Relaxed structures: Cd3ZnS2Te2

Films of Cd3ZnS2Te2 with (11-20) faces were cut to different thicknesses. Each has the bulk's composition, and bare surfaces. Indices refer to the conventional cell of the ordered crystal (P3m1). The in-plane lattice was held at the bulk's, and all atoms relaxed.

The (11-20) surface of Cd3ZnS2Te2 (P3m1), 4.3 Å film, relaxed in HSE06:
16
Lattice="14.1708 0 0 0 7.4892 0 0 0 15.1362" pbc="T T F"
Te 4.586 6.264 5.991
Te 11.477 6.163 6.238
S 1.029 3.793 6.532
S 8.213 3.771 6.546
Cd 7.087 5.908 7.102
Zn 10.354 4.05 7.245
Cd 14.045 5.88 7.198
Cd 3.377 4.115 7.251
Zn 10.354 0.305 7.891
Cd 3.377 0.37 7.885
Cd 14.045 2.135 7.938
Cd 7.087 2.163 8.035
S 1.029 0.049 8.604
S 8.213 0.027 8.59
Te 11.477 2.418 8.898
Te 4.586 2.519 9.145

The (11-20) surface of Cd3ZnS2Te2 (P3m1), 4.3 Å film, relaxed in PBEsol:
16
Lattice="14.022 0 0 0 7.4002 0 0 0 15.1362" pbc="T T F"
Te 4.543 6.173 5.989
Te 11.354 6.077 6.245
S 8.13 3.733 6.518
S 1.019 3.765 6.504
Cd 7.013 5.846 7.129
Cd 13.898 5.826 7.225
Zn 10.24 3.99 7.255
Cd 3.34 4.057 7.274
Zn 10.24 0.289 7.882
Cd 3.34 0.357 7.863
Cd 13.898 2.126 7.912
Cd 7.013 2.146 8.008
S 8.13 0.033 8.618
S 1.019 0.065 8.632
Te 11.354 2.377 8.891
Te 4.543 2.473 9.147

The (11-20) surface of Cd3ZnS2Te2 (P3m1), 4.3 Å film, relaxed in r2SCAN:
16
Lattice="14.1481 0 0 0 7.4702 0 0 0 15.1362" pbc="T T F"
Te 4.583 6.258 5.977
Te 11.449 6.143 6.252
S 1.033 3.781 6.517
S 8.206 3.756 6.531
Cd 7.077 5.891 7.107
Zn 10.329 4.035 7.244
Cd 14.021 5.86 7.212
Cd 3.375 4.116 7.261
Zn 10.329 0.3 7.892
Cd 3.375 0.381 7.875
Cd 14.021 2.125 7.925
Cd 7.077 2.156 8.03
S 1.033 0.046 8.619
S 8.206 0.021 8.605
Te 11.449 2.408 8.884
Te 4.583 2.523 9.159

The (11-20) surface of Cd3ZnS2Te2 (P3m1), 6.4 Å film, relaxed in HSE06:
24
Lattice="14.1708 0 0 0 7.4892 0 0 0 17.2725" pbc="T T F"
Te 4.513 6.505 6.089
Te 11.382 6.39 6.306
S 0.898 3.655 6.492
S 8.176 3.682 6.514
Cd 3.288 4.151 6.763
Cd 13.99 5.829 6.946
Cd 7.061 5.854 6.893
Zn 10.345 4.122 6.95
Cd 0.251 2.429 8.636
Cd 7.487 2.449 8.636
Te 4.595 2.539 8.636
Te 11.501 2.458 8.636
S 0.956 7.397 8.636
Cd 3.571 7.376 8.636
S 8.138 7.416 8.636
Zn 10.532 7.387 8.636
Zn 10.345 4.122 10.322
Cd 13.99 5.829 10.326
Cd 7.061 5.854 10.379
Cd 3.288 4.151 10.509
S 0.898 3.655 10.78
S 8.176 3.682 10.759
Te 11.382 6.39 10.966
Te 4.513 6.505 11.183

The (11-20) surface of Cd3ZnS2Te2 (P3m1), 6.4 Å film, relaxed in PBEsol:
24
Lattice="14.022 0 0 0 7.4002 0 0 0 17.2725" pbc="T T F"
Te 4.473 6.447 6.102
Te 11.255 6.321 6.327
S 0.886 3.6 6.492
S 8.098 3.625 6.517
Cd 3.247 4.13 6.822
Cd 6.98 5.768 6.945
Zn 10.235 4.083 7.007
Cd 13.832 5.745 7
Cd 0.252 2.417 8.636
Cd 7.41 2.436 8.636
Te 11.388 2.407 8.636
Te 4.554 2.494 8.636
S 0.956 7.325 8.636
Cd 3.537 7.262 8.636
S 8.062 7.342 8.636
Zn 10.421 7.282 8.636
Zn 10.235 4.083 10.265
Cd 13.832 5.745 10.273
Cd 6.98 5.768 10.328
Cd 3.247 4.13 10.45
S 0.886 3.6 10.78
S 8.098 3.625 10.755
Te 11.255 6.321 10.946
Te 4.473 6.447 11.17

The (11-20) surface of Cd3ZnS2Te2 (P3m1), 6.4 Å film, relaxed in r2SCAN:
24
Lattice="14.1481 0 0 0 7.4702 0 0 0 17.2725" pbc="T T F"
Te 4.511 6.504 6.08
Te 11.35 6.372 6.316
S 0.894 3.637 6.485
S 8.177 3.666 6.511
Cd 3.276 4.163 6.784
Cd 7.045 5.828 6.91
Zn 10.324 4.119 6.983
Cd 13.954 5.801 6.97
Cd 0.257 2.421 8.636
Cd 7.484 2.445 8.636
Te 11.482 2.445 8.636
Te 4.596 2.54 8.636
S 0.966 7.378 8.636
Cd 3.579 7.35 8.636
S 8.134 7.4 8.636
Zn 10.512 7.364 8.636
Zn 10.324 4.119 10.29
Cd 13.954 5.801 10.302
Cd 7.045 5.828 10.362
Cd 3.276 4.163 10.489
S 0.894 3.637 10.787
S 8.177 3.666 10.762
Te 11.35 6.372 10.956
Te 4.511 6.504 11.193

The (11-20) surface of Cd3ZnS2Te2 (P3m1), 8.5 Å film, relaxed in HSE06:
32
Lattice="14.1708 0 0 0 7.4892 0 0 0 19.4087" pbc="T T F"
Te 4.529 6.426 5.909
Te 11.367 6.347 6.233
S 0.885 3.724 6.534
S 8.155 3.732 6.567
Cd 3.28 4.178 6.86
Cd 7.004 5.886 6.996
Zn 10.32 4.144 7.056
Cd 13.925 5.855 7.083
Cd 3.492 7.424 8.323
Zn 10.51 7.425 8.483
Cd 0.187 2.438 8.572
Cd 7.417 2.44 8.582
S 8.142 7.446 8.65
Te 4.551 2.518 8.69
Te 11.467 2.457 8.702
S 0.936 7.444 8.657
Te 11.467 6.202 10.707
Te 4.551 6.262 10.719
S 0.936 3.7 10.752
S 8.142 3.702 10.759
Cd 0.187 6.182 10.836
Cd 7.417 6.184 10.827
Zn 10.51 3.681 10.926
Cd 3.492 3.68 11.086
Cd 13.925 2.11 12.326
Zn 10.32 0.399 12.353
Cd 7.004 2.141 12.412
Cd 3.28 0.434 12.549
S 8.155 7.477 12.841
S 0.885 7.468 12.874
Te 11.367 2.603 13.175
Te 4.529 2.681 13.499

The (11-20) surface of Cd3ZnS2Te2 (P3m1), 8.5 Å film, relaxed in PBEsol:
32
Lattice="14.022 0 0 0 7.4002 0 0 0 19.4087" pbc="T T F"
Te 4.493 6.351 5.92
Te 11.24 6.276 6.268
S 0.877 3.674 6.557
S 8.07 3.677 6.589
Cd 3.243 4.16 6.947
Zn 10.204 4.105 7.118
Cd 6.921 5.806 7.058
Cd 13.763 5.771 7.148
Cd 3.457 7.314 8.317
Zn 10.406 7.325 8.506
Cd 0.186 2.424 8.598
Cd 7.338 2.423 8.607
Te 11.35 2.417 8.718
Te 4.506 2.472 8.722
S 0.933 7.369 8.667
S 8.067 7.37 8.663
S 0.933 3.669 10.742
S 8.067 3.67 10.746
Te 11.35 6.117 10.691
Te 4.506 6.172 10.687
Cd 0.186 6.124 10.811
Cd 7.338 6.123 10.801
Zn 10.406 3.625 10.903
Cd 3.457 3.614 11.092
Zn 10.204 0.405 12.291
Cd 13.763 2.071 12.261
Cd 6.921 2.106 12.351
Cd 3.243 0.46 12.462
S 8.07 7.377 12.82
S 0.877 7.374 12.852
Te 11.24 2.576 13.14
Te 4.493 2.651 13.488

The (11-20) surface of Cd3ZnS2Te2 (P3m1), 8.5 Å film, relaxed in r2SCAN:
32
Lattice="14.1481 0 0 0 7.4702 0 0 0 19.4087" pbc="T T F"
Te 4.529 6.417 5.893
Te 11.334 6.331 6.252
S 0.884 3.71 6.533
S 8.15 3.718 6.569
Cd 3.27 4.193 6.892
Cd 6.986 5.863 7.018
Zn 10.293 4.141 7.085
Cd 13.885 5.826 7.113
Cd 3.493 7.398 8.311
Zn 10.496 7.402 8.498
Cd 0.189 2.434 8.578
Cd 7.411 2.434 8.589
Te 11.446 2.448 8.7
Te 4.549 2.511 8.697
S 0.941 7.428 8.659
S 8.141 7.43 8.653
S 0.941 3.693 10.749
Te 4.549 6.246 10.711
Te 11.446 6.183 10.709
S 8.141 3.695 10.755
Cd 0.189 6.17 10.83
Cd 7.411 6.169 10.819
Zn 10.496 3.667 10.911
Cd 3.493 3.663 11.097
Zn 10.293 0.406 12.324
Cd 13.885 2.091 12.296
Cd 6.986 2.128 12.391
Cd 3.27 0.458 12.517
S 8.15 7.453 12.84
S 0.884 7.445 12.876
Te 11.334 2.595 13.157
Te 4.529 2.682 13.516

The (11-20) surface of Cd3ZnS2Te2 (P3m1), 10.7 Å film, relaxed in HSE06:
40
Lattice="14.1708 0 0 0 7.4892 0 0 0 21.545" pbc="T T F"
Te 4.51 6.468 5.912
Te 11.342 6.378 6.264
S 0.836 3.718 6.546
S 8.126 3.735 6.58
Cd 3.235 4.195 6.727
Zn 10.295 4.156 7.011
Cd 6.977 5.887 6.994
Cd 13.899 5.857 7.085
Cd 3.486 7.409 8.37
Te 4.564 2.507 8.48
Zn 10.495 7.425 8.541
Cd 0.167 2.453 8.628
Cd 7.422 2.459 8.635
Te 11.46 2.45 8.616
S 0.925 7.454 8.657
S 8.124 7.454 8.661
S 0.91 3.709 10.772
Cd 3.463 3.677 10.772
S 8.172 3.713 10.772
Zn 10.537 3.708 10.772
Cd 0.163 6.198 10.772
Cd 7.385 6.184 10.772
Te 11.45 6.232 10.772
Te 4.529 6.281 10.772
Cd 0.167 2.453 12.917
Cd 7.422 2.459 12.91
Te 11.46 2.45 12.929
S 0.925 7.454 12.888
S 8.124 7.454 12.884
Zn 10.495 7.425 13.004
Te 4.564 2.507 13.065
Cd 3.486 7.409 13.175
Zn 10.295 4.156 14.534
Cd 13.899 5.857 14.46
Cd 6.977 5.887 14.55
Cd 3.235 4.195 14.818
S 0.836 3.718 14.999
S 8.126 3.735 14.965
Te 11.342 6.378 15.281
Te 4.51 6.468 15.633

The (11-20) surface of Cd3ZnS2Te2 (P3m1), 10.7 Å film, relaxed in PBEsol:
40
Lattice="14.022 0 0 0 7.4002 0 0 0 21.545" pbc="T T F"
Te 4.474 6.405 5.946
Te 11.216 6.308 6.315
S 0.821 3.664 6.575
S 8.041 3.678 6.611
Cd 3.191 4.18 6.815
Zn 10.179 4.117 7.087
Cd 6.894 5.804 7.074
Cd 13.739 5.772 7.169
Cd 3.451 7.302 8.389
Te 4.523 2.468 8.504
Te 11.341 2.41 8.645
Zn 10.386 7.325 8.574
Cd 0.163 2.433 8.656
Cd 7.346 2.438 8.668
S 0.921 7.376 8.686
S 8.047 7.373 8.692
Cd 3.43 3.626 10.772
S 0.902 3.67 10.772
S 8.101 3.674 10.772
Zn 10.439 3.663 10.772
Cd 0.16 6.127 10.772
Cd 7.307 6.108 10.772
Te 4.485 6.207 10.772
Te 11.332 6.156 10.772
Cd 0.163 2.433 12.889
Cd 7.346 2.438 12.877
Te 11.341 2.41 12.9
S 0.921 7.376 12.859
S 8.047 7.373 12.853
Te 4.523 2.468 13.041
Zn 10.386 7.325 12.97
Cd 3.451 7.302 13.156
Cd 13.739 5.772 14.376
Zn 10.179 4.117 14.458
Cd 6.894 5.804 14.471
Cd 3.191 4.18 14.73
S 8.041 3.678 14.934
S 0.821 3.664 14.97
Te 11.216 6.308 15.23
Te 4.474 6.405 15.599

The (11-20) surface of Cd3ZnS2Te2 (P3m1), 10.7 Å film, relaxed in r2SCAN:
40
Lattice="14.1481 0 0 0 7.4702 0 0 0 21.545" pbc="T T F"
Te 4.51 6.462 5.899
Te 11.308 6.359 6.284
S 0.83 3.702 6.546
S 8.122 3.719 6.585
Cd 3.22 4.211 6.754
Zn 10.269 4.152 7.048
Cd 6.958 5.863 7.019
Cd 13.859 5.829 7.119
Cd 3.488 7.384 8.363
Te 4.564 2.504 8.478
Cd 0.166 2.447 8.634
Te 11.437 2.44 8.624
Cd 7.418 2.452 8.646
Zn 10.477 7.402 8.554
S 0.93 7.437 8.661
S 8.122 7.436 8.668
S 0.908 3.702 10.772
Cd 3.459 3.663 10.772
S 8.176 3.706 10.772
Zn 10.528 3.698 10.772
Cd 0.162 6.186 10.772
Cd 7.375 6.165 10.772
Te 11.429 6.215 10.772
Te 4.525 6.27 10.772
Cd 0.166 2.447 12.91
Te 11.437 2.44 12.921
Cd 7.418 2.452 12.899
S 0.93 7.437 12.884
S 8.122 7.436 12.877
Zn 10.477 7.402 12.991
Te 4.564 2.504 13.067
Cd 3.488 7.384 13.182
Cd 13.859 5.829 14.426
Zn 10.269 4.152 14.497
Cd 6.958 5.863 14.526
Cd 3.22 4.211 14.791
S 0.83 3.702 14.999
S 8.122 3.719 14.96
Te 11.308 6.359 15.261
Te 4.51 6.462 15.646
